Relaxed structures: C

A second layer was laid on a sheet of pure C, in different stackings. The atoms and the in-plane lattice relaxed, and the threefold axis kept the layers from sliding.

A sheet of C, relaxed in rev-vdW-DF2 (Quantum ESPRESSO):
2
Lattice="-2.4648 0 0 1.2324 -2.1346 0 0 0 13" pbc="T T F"
C 0 -1.423 6.5
C 0 0 6.5

A sheet of C, two layers, parallel, C over C, relaxed in rev-vdW-DF2 (Quantum ESPRESSO):
4
Lattice="-2.4649 0 0 1.2324 -2.1346 0 0 0 16.4" pbc="T T F"
C 0 -1.423 6.411
C 0 0 6.411
C 0 -1.423 9.989
C 0 0 9.989

A sheet of C, two layers, parallel, C over C, relaxed in LDA (CP2K):
4
Lattice="-2.4454 0 0 1.2227 -2.1178 0 0 0 16.4" pbc="T T F"
C 0 -1.412 6.42
C 0 0 6.42
C 0 -1.412 9.98
C 0 0 9.98

A sheet of C, two layers, parallel, C over a hollow, relaxed in rev-vdW-DF2 (Quantum ESPRESSO):
4
Lattice="-2.465 0 0 1.2325 -2.1347 0 0 0 16.4" pbc="T T F"
C 0 -1.423 6.523
C 0 0 6.524
C -1.232 -0.712 9.877
C 0 0 9.876

A sheet of C, two layers, parallel, C over a hollow, relaxed in LDA (CP2K):
4
Lattice="-2.4454 0 0 1.2227 -2.1178 0 0 0 16.4" pbc="T T F"
C 0 -1.412 6.559
C 0 0 6.56
C -1.223 -0.706 9.841
C 0 0 9.84
